Relaxed structures: MnZnS2

In MnZnS2, one Mn atom in 8 was replaced by Fe or Cu. All runs used one cell of 32 atoms, in which the atoms and the lattice relaxed.

Fe substituting for Mn in MnZnS2 (P4/mmm), 1 in 8, spin-polarized, relaxed in LDA (Quantum ESPRESSO):
{"group": "I4/mmm", "cell": {"a": 9.769, "c": 9.919}, "sites": [["Fe", "2b", 0, 0, 0.5], ["Mn", "2a", 0, 0, 0], ["Mn", "4c", 0, 0.5, 0], ["Mn", "8h", 0.2485, 0.2485, 0.5], ["S", "4d", 0, 0.5, 0.25], ["S", "4e", 0, 0, 0.2569], ["S", "8f", 0.25, 0.25, 0.25], ["S", "8i", 0, 0.2497, 0], ["S", "8j", 0, 0.2467, 0.5], ["Zn", "16n", 0, 0.2494, 0.2502]]}

Cu substituting for Mn in MnZnS2 (P4/mmm), 1 in 8, spin-polarized, relaxed in LDA (Quantum ESPRESSO):
{"group": "I4/mmm", "cell": {"a": 9.772, "c": 9.928}, "sites": [["Cu", "2b", 0, 0, 0.5], ["Mn", "2a", 0, 0, 0], ["Mn", "4c", 0, 0.5, 0], ["Mn", "8h", 0.2482, 0.2482, 0], ["S", "4d", 0, 0.5, 0.25], ["S", "4e", 0, 0, 0.2406], ["S", "8f", 0.25, 0.25, 0.25], ["S", "8i", 0, 0.2512, 0], ["S", "8j", 0, 0.2487, 0.5], ["Zn", "16n", 0, 0.2488, 0.2528]]}
